Relaxed structures: Sb2Se2Te

In Sb2Se2Te, one Sb atom in 14 was replaced by P, V or Ru. All runs used one cell of 35 atoms, in which the atoms and the lattice relaxed.

Sb2Se2Te (R-3m), relaxed in r2SCAN+rVV10 (our DFT code):
{"group": "R-3m", "cell": {"a": 4.116, "c": 29.766}, "sites": [["Sb", "6c", 0, 0, 0.4027], ["Se", "6c", 0, 0, 0.2138], ["Te", "3a", 0, 0, 0]]}

P substituting for Sb in Sb2Se2Te (R-3m), 1 in 14, relaxed in r2SCAN+rVV10 (our DFT code):
{"group": "R3", "cell": {"a": 10.895, "c": 29.819}, "sites": [["P", "3a", 0, 0, 0.703], ["Sb", "3a", 0, 0, 0.8876], ["Sb", "9b", 0.0433, 0.805, 0.5443], ["Sb", "9b", 0.0675, 0.8198, 0.3537], ["Sb", "9b", 0.1233, 0.4258, 0.8872], ["Sb", "9b", 0.1372, 0.4316, 0.686], ["Se", "3a", 0, 0, 0.07], ["Se", "3a", 0, 0, 0.4953], ["Se", "9b", 0.0376, 0.8313, 0.7383], ["Se", "9b", 0.0537, 0.8078, 0.1658], ["Se", "9b", 0.1416, 0.4255, 0.501], ["Se", "9b", 0.1421, 0.4261, 0.0704], ["Te", "3a", 0, 0, 0.2884], ["Te", "9b", 0.0483, 0.8089, 0.9527], ["Te", "9b", 0.1474, 0.4357, 0.2859]]}

P substituting for Sb in Sb2Se2Te (R-3m), 1 in 14, relaxed in rVV10 (our DFT code):
{"group": "R3", "cell": {"a": 11.14, "c": 29.534}, "sites": [["P", "3a", 0, 0, 0.01], ["Sb", "3a", 0, 0, 0.8292], ["Sb", "9b", 0.0335, 0.2412, 0.4961], ["Sb", "9b", 0.0401, 0.2365, 0.6924], ["Sb", "9b", 0.1375, 0.7097, 0.8382], ["Sb", "9b", 0.1525, 0.7332, 0.0255], ["Se", "3a", 0, 0, 0.2219], ["Se", "3a", 0, 0, 0.6404], ["Se", "9b", 0.0483, 0.2405, 0.8833], ["Se", "9b", 0.0496, 0.2405, 0.3072], ["Se", "9b", 0.1396, 0.7158, 0.2185], ["Se", "9b", 0.1656, 0.7063, 0.6398], ["Te", "3a", 0, 0, 0.4256], ["Te", "9b", 0.0455, 0.2315, 0.095], ["Te", "9b", 0.1433, 0.716, 0.4283]]}

P substituting for Sb in Sb2Se2Te (R-3m), 1 in 14, relaxed in BEEF-vdW (VASP):
{"group": "R3", "cell": {"a": 11.123, "c": 31.787}, "sites": [["P", "3a", 0, 0, 0.7], ["Sb", "3a", 0, 0, 0.892], ["Sb", "9b", 0.0426, 0.8059, 0.5461], ["Sb", "9b", 0.0713, 0.8231, 0.3515], ["Sb", "9b", 0.1186, 0.4261, 0.8904], ["Sb", "9b", 0.1377, 0.4352, 0.6824], ["Se", "3a", 0, 0, 0.0638], ["Se", "3a", 0, 0, 0.5], ["Se", "9b", 0.0304, 0.8295, 0.7333], ["Se", "9b", 0.0606, 0.8103, 0.171], ["Se", "9b", 0.1448, 0.4254, 0.5068], ["Se", "9b", 0.1452, 0.4253, 0.0647], ["Te", "3a", 0, 0, 0.2874], ["Te", "9b", 0.0485, 0.8097, 0.9536], ["Te", "9b", 0.1455, 0.4344, 0.2857]]}

V substituting for Sb in Sb2Se2Te (R-3m), 1 in 14, spin-polarized, relaxed in r2SCAN+rVV10 (our DFT code):
{"group": "R3", "cell": {"a": 10.825, "c": 29.558}, "sites": [["Sb", "3a", 0, 0, 0.8837], ["Sb", "9b", 0.0482, 0.808, 0.5478], ["Sb", "9b", 0.0561, 0.8092, 0.3555], ["Sb", "9b", 0.1401, 0.4249, 0.6908], ["Sb", "9b", 0.1441, 0.4258, 0.885], ["Se", "3a", 0, 0, 0.0751], ["Se", "3a", 0, 0, 0.4964], ["Se", "9b", 0.0409, 0.8034, 0.1663], ["Se", "9b", 0.0423, 0.8278, 0.7328], ["Se", "9b", 0.1372, 0.4247, 0.0737], ["Se", "9b", 0.1464, 0.4284, 0.4988], ["Te", "3a", 0, 0, 0.2849], ["Te", "9b", 0.0478, 0.809, 0.952], ["Te", "9b", 0.1494, 0.4378, 0.29], ["V", "3a", 0, 0, 0.6822]]}

V substituting for Sb in Sb2Se2Te (R-3m), 1 in 14, spin-polarized, relaxed in rVV10 (our DFT code):
{"group": "R3", "cell": {"a": 11.089, "c": 29.312}, "sites": [["Sb", "3a", 0, 0, 0.8817], ["Sb", "9b", 0.0483, 0.8078, 0.5464], ["Sb", "9b", 0.055, 0.81, 0.3574], ["Sb", "9b", 0.1397, 0.4252, 0.6925], ["Sb", "9b", 0.1431, 0.4258, 0.8826], ["Se", "3a", 0, 0, 0.0779], ["Se", "3a", 0, 0, 0.4943], ["Se", "9b", 0.0407, 0.804, 0.1632], ["Se", "9b", 0.0416, 0.8322, 0.7348], ["Se", "9b", 0.1407, 0.4262, 0.0766], ["Se", "9b", 0.1442, 0.4283, 0.4959], ["Te", "3a", 0, 0, 0.2858], ["Te", "9b", 0.0488, 0.8101, 0.9522], ["Te", "9b", 0.1522, 0.441, 0.2904], ["V", "3a", 0, 0, 0.6842]]}

V substituting for Sb in Sb2Se2Te (R-3m), 1 in 14, spin-polarized, relaxed in BEEF-vdW (VASP):
{"group": "R3", "cell": {"a": 11.041, "c": 31.587}, "sites": [["Sb", "3a", 0, 0, 0.1738], ["Sb", "9b", 0.0491, 0.8067, 0.834], ["Sb", "9b", 0.066, 0.813, 0.6382], ["Sb", "9b", 0.1393, 0.4239, 0.9745], ["Sb", "9b", 0.1458, 0.4233, 0.1744], ["Se", "3a", 0, 0, 0.356], ["Se", "3a", 0, 0, 0.786], ["Se", "9b", 0.0354, 0.7979, 0.4571], ["Se", "9b", 0.0407, 0.8295, 0.0132], ["Se", "9b", 0.1286, 0.4219, 0.3541], ["Se", "9b", 0.1447, 0.4262, 0.7902], ["Te", "3a", 0, 0, 0.5702], ["Te", "9b", 0.049, 0.8101, 0.2362], ["Te", "9b", 0.1507, 0.4398, 0.5776], ["V", "3a", 0, 0, 0.9654]]}

Ru substituting for Sb in Sb2Se2Te (R-3m), 1 in 14, relaxed in r2SCAN+rVV10 (our DFT code):
{"group": "R3", "cell": {"a": 10.809, "c": 29.348}, "sites": [["Ru", "3a", 0, 0, 0.3213], ["Sb", "3a", 0, 0, 0.1161], ["Sb", "9b", 0.0498, 0.2414, 0.9752], ["Sb", "9b", 0.052, 0.2408, 0.7831], ["Sb", "9b", 0.1417, 0.7161, 0.1179], ["Sb", "9b", 0.1445, 0.7216, 0.3106], ["Se", "3a", 0, 0, 0.5028], ["Se", "3a", 0, 0, 0.9224], ["Se", "9b", 0.0475, 0.2437, 0.5917], ["Se", "9b", 0.0514, 0.2385, 0.1684], ["Se", "9b", 0.1342, 0.7038, 0.5017], ["Se", "9b", 0.1685, 0.7057, 0.9363], ["Te", "3a", 0, 0, 0.7153], ["Te", "9b", 0.043, 0.223, 0.3746], ["Te", "9b", 0.1434, 0.7169, 0.7146]]}

Ru substituting for Sb in Sb2Se2Te (R-3m), 1 in 14, relaxed in rVV10 (our DFT code):
{"group": "R3", "cell": {"a": 11.088, "c": 29.042}, "sites": [["Ru", "3a", 0, 0, 0.5383], ["Sb", "3a", 0, 0, 0.7381], ["Sb", "9b", 0.0497, 0.8083, 0.4044], ["Sb", "9b", 0.0528, 0.8104, 0.2152], ["Sb", "9b", 0.141, 0.425, 0.5505], ["Sb", "9b", 0.1447, 0.4263, 0.7382], ["Se", "3a", 0, 0, 0.3523], ["Se", "3a", 0, 0, 0.9374], ["Se", "9b", 0.0381, 0.8025, 0.0188], ["Se", "9b", 0.0396, 0.8363, 0.5908], ["Se", "9b", 0.1401, 0.4249, 0.9351], ["Se", "9b", 0.1443, 0.4286, 0.3518], ["Te", "3a", 0, 0, 0.1425], ["Te", "9b", 0.0507, 0.8112, 0.8094], ["Te", "9b", 0.1557, 0.4459, 0.1494]]}

Ru substituting for Sb in Sb2Se2Te (R-3m), 1 in 14, relaxed in BEEF-vdW (VASP):
{"group": "R3", "cell": {"a": 11.044, "c": 31.503}, "sites": [["Ru", "3a", 0, 0, 0.4664], ["Sb", "3a", 0, 0, 0.2539], ["Sb", "9b", 0.0497, 0.2423, 0.1199], ["Sb", "9b", 0.0578, 0.2444, 0.9216], ["Sb", "9b", 0.1408, 0.717, 0.2616], ["Sb", "9b", 0.1502, 0.7338, 0.4564], ["Se", "3a", 0, 0, 0.0702], ["Se", "3a", 0, 0, 0.643], ["Se", "9b", 0.0383, 0.2481, 0.7398], ["Se", "9b", 0.0509, 0.2403, 0.3051], ["Se", "9b", 0.1282, 0.6993, 0.6389], ["Se", "9b", 0.1677, 0.7045, 0.0848], ["Te", "3a", 0, 0, 0.8587], ["Te", "9b", 0.0433, 0.2226, 0.515], ["Te", "9b", 0.1435, 0.7168, 0.8594]]}
